Fe3Ir2Co3Ga2 (P4mm)

This crystal was modelled from Fe3Rh2Co3Ga2 (P4mm; itself made from CoFe by substitution) by replacing Rh by Ir.

We optimised the atoms and lattice with plane-wave PBE in VASP, keeping the symmetry. We then ran all-electron LDA (FLEUR) on the result. For comparison we relaxed it with the machine-learned potential MACE-MPA-0.

Computing times, on virtual CPUs of a shared server
Method | k-points | One run
PBE (VASP) | 11×11×2 | not given
LDA (FLEUR) | 11×11×2 | 20 min on 8 CPUs
MACE-MPA-0 | n/a | under 1 s on 1 CPU
One run is the wall time to compute the 10-atom cell from scratch, at fixed geometry with those k-points, plus any analysis of its bands, orbitals and charges, which differs between methods.

The density of states is a broadened average over interpolated bands, and can be 20% or more from the value at the Fermi level itself. The spins were started parallel, and another order may lie lower.

data_Fe3Ir2Co3Ga2
_symmetry_space_group_name_H-M 'P4mm'
_symmetry_Int_Tables_number 99
_cell_length_a 2.929
_cell_length_b 2.929
_cell_length_c 14.709
_cell_angle_alpha 90
_cell_angle_beta 90
_cell_angle_gamma 90
loop_
_atom_site_label
_atom_site_fract_x
_atom_site_fract_y
_atom_site_fract_z
Fe1 0 0 0.9948
Fe2 0 0 0.1812
Fe3 0 0 0.6183
Co1 0.5 0.5 0.0896
Co2 0.5 0.5 0.7067
Co3 0.5 0.5 0.9043
Ga1 0 0 0.3996
Ga2 0 0 0.8062
Ir1 0.5 0.5 0.2898
Ir2 0.5 0.5 0.5095

At 0 K, MACE-MPA-0 finds no imaginary vibration in a supercell of 40 atoms.

Property | PBE | MACE-MPA-0 | LDA
Formation energy (eV/atom) | −0.167 | −0.153 | n/a
Spin moment per atom (μB) | 1.41 | n/a | 1.35
Volume per atom (Å³) | 12.62 | 12.71 | n/a
Bulk modulus (GPa) | n/a | 206 | n/a
Density of states at E_F (states/eV per atom) | 0.49 | n/a | 0.63

It has no band gap in PBE, and the states at the Fermi level are mainly Fe d and Co d. LDA in the program GPAW has no result, as it didn't converge within the allowed steps.